Relaxed structures: AgO

In AgO, one O atom in 16 was replaced by N, F or S. All runs used one cell of 32 atoms, in which the atoms and the lattice relaxed.

N substituting for O in AgO (P42/mmc), 1 in 16, relaxed in PBE (VASP):
{"group": "I-42m", "cell": {"a": 9.294, "c": 11.097}, "sites": [["Ag", "8i", 0.1229, 0.1229, 0.879], ["Ag", "8i", 0.1259, 0.1259, 0.375], ["Ag", "16j", 0.1248, 0.3748, 0.6258], ["N", "2a", 0, 0, 0], ["O", "2b", 0, 0, 0.5], ["O", "4c", 0, 0.5, 0], ["O", "4d", 0, 0.5, 0.25], ["O", "4e", 0, 0, 0.2475], ["O", "8i", 0.2471, 0.2471, 0.7515], ["O", "8i", 0.2483, 0.2483, 0.0012]]}

F substituting for O in AgO (P42/mmc), 1 in 16, relaxed in PBE (VASP):
{"group": "I-42m", "cell": {"a": 9.345, "c": 11.182}, "sites": [["Ag", "8i", 0.1241, 0.1241, 0.3758], ["Ag", "8i", 0.1291, 0.1291, 0.8642], ["Ag", "16j", 0.121, 0.3716, 0.1229], ["F", "2a", 0, 0, 0], ["O", "2b", 0, 0, 0.5], ["O", "4c", 0, 0.5, 0], ["O", "4d", 0, 0.5, 0.25], ["O", "4e", 0, 0, 0.2565], ["O", "8i", 0.2382, 0.2382, 0.2429], ["O", "8i", 0.2479, 0.2479, 0.4974]]}

S substituting for O in AgO (P42/mmc), 1 in 16, relaxed in PBE (VASP):
{"group": "I-42m", "cell": {"a": 9.396, "c": 11.219}, "sites": [["Ag", "8i", 0.1236, 0.1236, 0.8764], ["Ag", "8i", 0.1335, 0.1335, 0.3622], ["Ag", "16j", 0.1222, 0.3736, 0.623], ["O", "2a", 0, 0, 0], ["O", "4c", 0, 0.5, 0], ["O", "4d", 0, 0.5, 0.25], ["O", "4e", 0, 0, 0.2437], ["O", "8i", 0.2397, 0.2397, 0.7432], ["O", "8i", 0.2471, 0.2471, 0.9979], ["S", "2b", 0, 0, 0.5]]}
